Relaxed structures: Co2Ni2Cu

In Co2Ni2Cu, every Cu atom was replaced by Mn, Ru, Pd or Ag. Each began in the structure of Co2Ni2Cu, and the atoms and the lattice relaxed within its symmetry.

Co2Ni2Ru (R-3m), spin-polarized, not the ground state, relaxed in PBEsol:
{"group": "R-3m", "cell": {"a": 2.522, "c": 30.301}, "sites": [["Co", "6c", 0, 0, 0.4025], ["Ni", "6c", 0, 0, 0.1996], ["Ru", "3a", 0, 0, 0]]}

Co2Ni2Pd (R-3m), held on the lattice of Co2Ni2Cu, spin-polarized, relaxed in PBEsol:
{"group": "R-3m", "cell": {"a": 2.453, "c": 30.433}, "sites": [["Co", "6c", 0, 0, 0.4044], ["Ni", "6c", 0, 0, 0.199], ["Pd", "3a", 0, 0, 0]]}
